Relaxed structures: Si2CGe

Films of Si2CGe with (010) faces were cut to different thicknesses. Each has the bulk's composition, and bare surfaces. Indices refer to the conventional cell of the ordered crystal (Cm). The in-plane lattice was held at the bulk's, and all atoms relaxed.

The (010) surface of Si2CGe (Cm), 3.4 Å film, relaxed in PBEsol (Quantum ESPRESSO):
16
Lattice="6.1806 -0.0007 0 -1.8963 11.2454 0 0 0 14.7049" pbc="T T F"
Ge 1.269 2.654 5.681
Ge -0.806 6.063 5.722
Si 1.019 4.818 6.682
Si 3.95 4.769 7.042
Si 3.029 1.788 7.073
C 3.351 0.004 7.232
Si -1.223 7.812 7.333
C 3.334 8.638 7.285
Si -0.275 2.19 7.372
C 4.282 3.015 7.42
C 2.403 5.626 7.473
Si 2.081 7.411 7.632
Si 3.002 10.391 7.662
Si 0.07 10.441 8.023
Ge 0.142 0.44 8.982
Ge 0.321 8.277 9.024

The (010) surface of Si2CGe (Cm), 5.1 Å film, relaxed in PBEsol (Quantum ESPRESSO):
24
Lattice="6.1806 -0.0007 0 -1.8963 11.2454 0 0 0 16.4099" pbc="T T F"
Ge 1.183 2.655 5.924
Ge 4.949 5.374 5.936
C 3.633 0.181 6.622
Si 4.689 7.6 6.69
C 3.088 8.443 6.69
Si 3.075 10.253 6.799
Si 3.264 1.933 6.94
Si 0.976 4.86 6.902
Ge 0.367 0.283 8.205
Si 0.004 2.795 8.205
C 4.277 3.014 8.205
Si 3.962 4.956 8.205
C 2.163 5.672 8.205
Si 2.261 7.622 8.205
Ge 0.092 8.598 8.205
Si 0.806 10.962 8.205
Si 3.264 1.933 9.47
Si 0.976 4.86 9.508
Si 3.075 10.253 9.611
Si 4.689 7.6 9.72
C 3.088 8.443 9.72
C 3.633 0.181 9.788
Ge 1.183 2.655 10.486
Ge 4.949 5.374 10.474

The (010) surface of Si2CGe (Cm), 6.8 Å film, relaxed in PBEsol (Quantum ESPRESSO):
32
Lattice="6.1806 -0.0007 0 -1.8963 11.2454 0 0 0 18.1148" pbc="T T F"
Ge 1.117 2.762 5.89
Ge 5.092 5.379 6.109
C 3.514 0.13 6.712
Si 4.741 7.638 6.736
C 3.149 8.462 6.78
Si 3.03 10.272 6.78
Si 3.137 1.872 6.927
Si 1.101 4.856 7.021
Ge 0.189 0.184 8.134
Si -0.236 2.508 8.068
Ge 0.191 8.544 8.099
Si 0.576 10.852 8.136
Si 3.987 4.771 8.191
Si 2.36 7.605 8.221
C 4.067 2.832 8.254
C 2.298 5.667 8.265
C 3.246 0.045 9.85
Si 3.308 1.983 9.894
C 3.119 8.455 9.86
Si 3.039 10.394 9.924
Ge 1.139 2.922 10.016
Si 1.524 5.229 9.979
Ge -0.76 5.807 9.981
Si -1.184 8.131 10.047
Si 0.153 10.478 11.094
Si 2.189 7.495 11.187
C 4.097 2.839 11.335
Si 3.978 4.649 11.335
Si 5.689 2.016 11.379
C 2.566 5.753 11.402
Ge 4.144 11.002 12.006
Ge 0.169 8.384 12.225

The (010) surface of Si2CGe (Cm), 8.5 Å film, relaxed in PBEsol (Quantum ESPRESSO):
40
Lattice="6.1806 -0.0007 0 -1.8963 11.2454 0 0 0 19.8198" pbc="T T F"
Ge 1.187 2.774 5.804
Ge 5.044 5.386 5.979
Si 4.704 7.607 6.729
C 3.558 0.093 6.783
C 3.107 8.417 6.818
Si 3.042 10.214 6.813
Si 3.133 1.826 6.958
Si 1.025 4.843 6.989
Si -0.207 2.523 7.974
Ge 0.273 0.192 8.071
Si 3.935 4.79 8.074
Ge 0.133 8.56 8.111
C 4.089 2.847 8.251
C 2.21 5.672 8.268
Si 2.278 7.61 8.264
Si 0.667 10.864 8.276
C 3.427 0.117 9.91
Si 3.445 2.058 9.91
Ge 1.145 2.842 9.91
Si 1.373 5.166 9.91
Ge 5.186 5.576 9.91
Si -1.328 7.897 9.91
C 3.02 8.389 9.91
Si 3.158 10.358 9.91
Si 0.667 10.864 11.544
C 4.089 2.847 11.569
C 2.21 5.672 11.552
Si 2.278 7.61 11.555
Ge 0.273 0.192 11.749
Si 3.935 4.79 11.746
Ge 0.133 8.56 11.709
Si -0.207 2.523 11.846
Si 1.025 4.843 12.831
Si 3.133 1.826 12.862
C 3.558 0.093 13.037
C 3.107 8.417 13.001
Si 3.042 10.214 13.007
Si 4.704 7.607 13.091
Ge 5.044 5.386 13.841
Ge 1.187 2.774 14.016
